Relaxed structures: TaS2

Sheets with different numbers of (0001) layers were taken from layered TaS2, stacked as in the bulk. Each sheet stands free in vacuum, and its atoms and in-plane lattice relaxed.

A sheet of TaS2 (R-3m), 1 layer, relaxed in r2SCAN+rVV10 (VASP):
3
Lattice="3.3726 0 0 -1.6863 2.9207 0 0 0 16.0904" pbc="T T F"
S 0 1.947 6.526
Ta 0 0 8.045
S 1.686 0.974 9.563

A sheet of TaS2 (R-3m), 2 layers, relaxed in r2SCAN+rVV10 (VASP):
6
Lattice="3.3702 0 0 -1.6851 2.9187 0 0 0 22.0396" pbc="T T F"
S 0 1.946 6.458
Ta 0 0 7.98
S 1.685 0.973 9.498
S 0 0 12.541
Ta 1.685 0.973 14.059
S 0 1.946 15.581

A sheet of TaS2 (R-3m), 3 layers, relaxed in PBE+D3(BJ) (VASP):
9
Lattice="3.3332 0 0 -1.6666 2.8867 0 0 0 27.8238" pbc="T T F"
S 0 1.924 6.488
Ta 0 0 8.038
S 1.667 0.962 9.579
S 0 0 12.455
Ta 1.667 0.962 13.999
S 0 1.924 15.541
S 0 0 18.241
Ta 1.667 0.962 19.782
S 0 1.924 21.332
